Computed properties of Sr2LaSbO6 (C2/m)

This crystal was built from Sr2ScSbO6 (C2/m) by replacing Sc by La.

Structure relaxed by HSE06 in our DFT code. Also run on that structure: G0W0@HSE06 (VASP) and the hybrid DD-RSH-CAM+SOC (our DFT code). Relaxed separately: r2SCAN (our DFT code).

Computing times, on virtual CPUs of a shared AMD EPYC server
Method | k-points | One run
HSE06 (our DFT code) | 6×6×6 | 74 s on 4 CPUs
HSE06 (VASP) | 3×3×3 | not given
r2SCAN (our DFT code) | 6×6×6 | 57 s on 1 CPU
MS2 (VASP) | 6×6×6 | not given
TASK (VASP) | 6×6×6 | not given
DD-RSH-CAM+SOC (our DFT code) | 3×3×3 | 3.9 min on 2 CPUs
G0W0@HSE06 (VASP) | 2×2×2 | not given
evGW0@r2SCAN (VASP) | 2×2×2 | not given
G0W0+BSE (VASP) | 5×5×5 | not given
One run is the wall time to compute the 10-atom cell from scratch, at fixed geometry with those k-points, plus any analysis of its bands, orbitals and charges, which differs between methods. One run of DD-RSH-CAM+SOC (our DFT code) leaves out the run for its permittivity. Semilocal runs correct the energies, forces and stresses of HSE06 (VASP) for a coarse k-mesh, and a single run's time leaves them out. The time of a method with +BSE in its name includes its semilocal bands and screening, but not the run whose gap it borrows.

A machine-learned potential finds that this structure, once disturbed, distorts and gains at least 12 meV per atom. The G0W0@HSE06 gap is rough, as its basis and k-mesh aren't fully converged. DD-RSH-CAM is a range-separated dielectric-dependent hybrid on PBE, with full exact exchange at short range and a share 1/ε∞ at long range. Its range is here the published mean, and isn't fitted. By the cell's electronic permittivity in r2SCAN, 1/ε∞ is 26.6%.

{"space_group": "C2/m (No. 12)", "abc_angstrom": [10.197, 5.968, 5.997], "angles": [90, 124.14, 90], "sites": [["O", "4i", 0.2765, 0, 0.175], ["O", "8j", 0.0581, 0.2665, 0.3336], ["La", "2a", 0, 0, 0], ["Sr", "4i", 0.2451, 0, 0.7255], ["Sb", "2d", 0, 0.5, 0.5]]}

Sr has 5 O at 2.53 to 2.63 Å; La has 6 O at 2.36 to 2.39 Å; Sb has 6 O at 1.99 to 2.00 Å.

Property | Method and value
Band gap (eV) | HSE06 gives 5.48, G0W0@HSE06 gives 6.07, r2SCAN gives 4.46, DD-RSH-CAM+SOC gives 6.96
Formation energy (eV/atom) | HSE06 gives −2.654, r2SCAN gives −2.840
Volume per atom (Å³) | HSE06 gives 15.10, r2SCAN gives 15.19
Harmonic-mean electron mass (m_e) | r2SCAN gives 0.616
Harmonic-mean hole mass (m_e) | r2SCAN gives 1.79

In HSE06 the gap is indirect. The self-consistent evGW0@r2SCAN in the program VASP gives a band gap of 5.92 eV.

At 0 K, PBEsol in the program VASP finds no imaginary vibration at the zone centre, though the machine-learned potential MACE-MPA-0 finds it unstable, with imaginary vibration in a supercell of 80 atoms (down to 85i cm⁻¹).